Hexagonal CuSiNS from first principles

This crystal was modelled from CuCNS (P63mc) by replacing C by Si.

Structure relaxed by r2SCAN in our DFT code. Relaxed separately: PBEsol (our DFT code), LDA (Quantum ESPRESSO) and BEEF-vdW (VASP).

Computing times, on virtual CPUs of a shared AMD EPYC server
Method | k-points | One run
r2SCAN (our DFT code) | 10×10×3 | 60 s on 1 CPU
r2SCAN (GPAW) | 10×10×3 | not given
PBEsol (our DFT code) | 10×10×3 | 29 s on 1 CPU
LDA (Quantum ESPRESSO) | 10×10×3 | not given
BEEF-vdW (VASP) | 10×10×3 | not given
TPSS (Quantum ESPRESSO) | 10×10×3 | not given
HSE03 (VASP) | 6×6×2 | not given
HSE06 (VASP) | 10×10×4 | not given
One run is the wall time to compute the 8-atom cell from scratch, at fixed geometry with those k-points, plus any analysis of its bands, orbitals and charges, which differs between methods. HSE06 (VASP) takes its exact exchange from every second k-point along each axis.

A machine-learned potential finds that this structure, once disturbed, distorts and gains at least 396 meV per atom. The formation energy's elemental references include the S8 molecule. BEEF-vdW is a GGA with nonlocal correlation for dispersion forces, fitted with surface chemistry in mind.

The crystal is hexagonal (P63mc). Its primitive cell in POSCAR format:
CuSiNS
1.0
3.807 0 0
-1.9035 3.297 0
0 0 12.4361
Si N S Cu
2 2 2 2
Direct
0.3333 0.6667 0.2791
0.6667 0.3333 0.7791
0.3333 0.6667 0.1539
0.6667 0.3333 0.6539
0.3333 0.6667 0.445
0.6667 0.3333 0.945
0.3333 0.6667 0.0071
0.6667 0.3333 0.5071

Cu has 1 N at 1.83 and 3 S at 2.33 Å.

Property | r2SCAN | PBEsol | LDA | BEEF-vdW
Formation energy (eV/atom) | 0.470 | 0.489 | 0.382 | 0.477
Volume per atom (Å³) | 19.51 | 18.79 | 18.04 | 20.88
Highest TO phonon at Γ (cm⁻¹) | n/a | 1262 | n/a | 1250

It has no band gap in r2SCAN.

At 0 K, PBEsol finds it unstable, with imaginary vibration at the zone centre (down to 157i cm⁻¹). In r2SCAN it is unstable against its elements.